Relaxed structures: ZrPdIn2

Films of ZrPdIn2 were cut with (001), (010) or (110) faces. Each has the bulk's composition, and bare surfaces. Indices refer to the conventional cell of the ordered crystal (Cmcm). The in-plane lattice was held at the bulk's, and all atoms relaxed.

ZrPdIn2 (Cmcm), relaxed in PBEsol:
{"group": "Cmcm", "cell": {"a": 4.4, "b": 10.384, "c": 6.934}, "sites": [["In", "8f", 0, 0.3678, 0.5421], ["Pd", "4c", 0, 0.2007, 0.25], ["Zr", "4c", 0, 0.0739, 0.75]]}

ZrPdIn2 (Cmcm), relaxed in r2SCAN+rVV10:
{"group": "Cmcm", "cell": {"a": 4.415, "b": 10.427, "c": 6.961}, "sites": [["In", "8f", 0, 0.3675, 0.5424], ["Pd", "4c", 0, 0.2012, 0.25], ["Zr", "4c", 0, 0.0734, 0.75]]}

The (001) surface of ZrPdIn2 (Cmcm), 10.4 Å film, relaxed in r2SCAN:
12
Lattice="5.6886 0.0038 0 -1.7295 4.081 0 0 0 22.8171" pbc="T T F"
In -0.048 2.387 6.515
Pd 2.026 0.859 7.837
Zr 3.347 3.825 8.034
In 0.537 2.634 9.355
In 3.622 1.535 9.937
Zr 0.772 0.327 11.409
Pd 2.1 3.297 11.409
In 3.622 1.535 12.88
In 0.537 2.634 13.462
Zr 3.347 3.825 14.784
Pd 2.026 0.859 14.98
In -0.048 2.387 16.302

The (001) surface of ZrPdIn2 (Cmcm), 10.4 Å film, relaxed in PBEsol:
12
Lattice="5.6391 0.0001 0 -1.717 4.0516 0 0 0 22.8171" pbc="T T F"
In -0.07 2.36 6.54
Pd 2.024 0.858 7.85
Zr 3.311 3.793 8.072
In 0.528 2.613 9.361
In 3.594 1.523 9.953
Zr 0.783 0.332 11.409
Pd 2.079 3.271 11.409
In 3.594 1.523 12.864
In 0.528 2.613 13.456
Zr 3.311 3.793 14.745
Pd 2.024 0.858 14.967
In -0.07 2.36 16.277

The (001) surface of ZrPdIn2 (Cmcm), 10.4 Å film, relaxed in r2SCAN+rVV10:
12
Lattice="5.6618 0.0017 0 -1.7228 4.0652 0 0 0 22.8171" pbc="T T F"
In -0.041 2.38 6.529
Pd 2.03 0.86 7.848
Zr 3.311 3.801 8.029
In 0.527 2.621 9.358
In 3.607 1.529 9.946
Zr 0.776 0.329 11.409
Pd 2.083 3.28 11.409
In 3.607 1.529 12.871
In 0.527 2.621 13.459
Zr 3.311 3.801 14.788
Pd 2.03 0.86 14.969
In -0.041 2.38 16.289

The (010) surface of ZrPdIn2 (Cmcm), 10.4 Å film, relaxed in r2SCAN:
16
Lattice="6.9869 0 0 0 4.4323 0 0 0 21.8497" pbc="T T F"
Zr 5.24 0 6.913
In 0.289 2.216 6.894
In 3.205 2.216 6.894
Pd 1.747 0 7.722
Pd 5.24 2.216 8.909
In 3.727 0 9.542
In 6.754 0 9.542
Zr 1.747 2.216 10.165
Zr 5.24 2.216 11.685
In 0.233 0 12.307
In 3.26 0 12.307
Pd 1.747 2.216 12.941
Pd 5.24 0 14.127
Zr 1.747 0 14.936
In 3.782 2.216 14.956
In 6.698 2.216 14.956

The (010) surface of ZrPdIn2 (Cmcm), 10.4 Å film, relaxed in PBEsol:
16
Lattice="6.9341 0 0 0 4.4005 0 0 0 21.8497" pbc="T T F"
In 0.282 2.2 6.917
In 3.185 2.2 6.917
Zr 5.201 0 6.977
Pd 1.734 0 7.737
Pd 5.201 2.2 8.928
In 3.694 0 9.56
In 6.707 0 9.56
Zr 1.734 2.2 10.151
Zr 5.201 2.2 11.698
In 0.227 0 12.289
In 3.24 0 12.289
Pd 1.734 2.2 12.922
Pd 5.201 0 14.113
Zr 1.734 0 14.872
In 3.749 2.2 14.932
In 6.652 2.2 14.932

The (010) surface of ZrPdIn2 (Cmcm), 10.4 Å film, relaxed in r2SCAN+rVV10:
16
Lattice="6.9613 0 0 0 4.4151 0 0 0 21.8497" pbc="T T F"
Zr 5.221 0 6.918
In 0.288 2.208 6.912
In 3.192 2.208 6.912
Pd 1.74 0 7.742
Pd 5.221 2.208 8.916
In 3.718 0 9.55
In 6.724 0 9.55
Zr 1.74 2.208 10.158
Zr 5.221 2.208 11.692
In 0.237 0 12.3
In 3.243 0 12.3
Pd 1.74 2.208 12.933
Pd 5.221 0 14.108
Zr 1.74 0 14.932
In 3.769 2.208 14.938
In 6.673 2.208 14.938

The (110) surface of ZrPdIn2 (Cmcm), 8.1 Å film, relaxed in r2SCAN:
16
Lattice="6.9869 0 0 0 5.6886 0 0 0 20.5049" pbc="T T F"
Zr 5.24 1.134 6.939
In 3.806 3.782 7.163
In 6.674 3.782 7.163
Pd 1.747 2.071 7.375
In 0.279 0.307 8.853
In 3.215 0.307 8.853
Pd 5.24 2.166 9.361
Zr 1.747 3.221 9.759
Zr 5.24 4.692 10.746
Pd 1.747 0.059 11.144
In 3.772 1.917 11.652
In 6.708 1.917 11.652
Pd 5.24 0.153 13.13
In 0.313 4.131 13.342
In 3.18 4.131 13.342
Zr 1.747 1.091 13.566

The (110) surface of ZrPdIn2 (Cmcm), 8.1 Å film, relaxed in PBEsol:
16
Lattice="6.9341 0 0 0 5.6391 0 0 0 20.5049" pbc="T T F"
Zr 5.201 1.109 6.962
In 3.772 3.741 7.19
In 6.629 3.741 7.19
Pd 1.734 2.023 7.372
In 0.273 0.299 8.871
In 3.194 0.299 8.871
Pd 5.201 2.16 9.36
Zr 1.734 3.181 9.751
Zr 5.201 4.663 10.753
Pd 1.734 0.045 11.145
In 3.74 1.906 11.634
In 6.661 1.906 11.634
Pd 5.201 0.182 13.133
In 0.305 4.103 13.315
In 3.162 4.103 13.315
Zr 1.734 1.096 13.543

The (110) surface of ZrPdIn2 (Cmcm), 8.1 Å film, relaxed in r2SCAN+rVV10:
16
Lattice="6.9613 0 0 0 5.6618 0 0 0 20.5049" pbc="T T F"
Zr 5.221 1.118 6.937
In 3.789 3.762 7.178
In 6.653 3.762 7.178
Pd 1.74 2.046 7.372
In 0.277 0.305 8.862
In 3.204 0.305 8.862
Pd 5.221 2.156 9.358
Zr 1.74 3.202 9.759
Zr 5.221 4.673 10.746
Pd 1.74 0.058 11.147
In 3.758 1.909 11.643
In 6.684 1.909 11.643
Pd 5.221 0.168 13.133
In 0.308 4.114 13.327
In 3.172 4.114 13.327
Zr 1.74 1.096 13.568
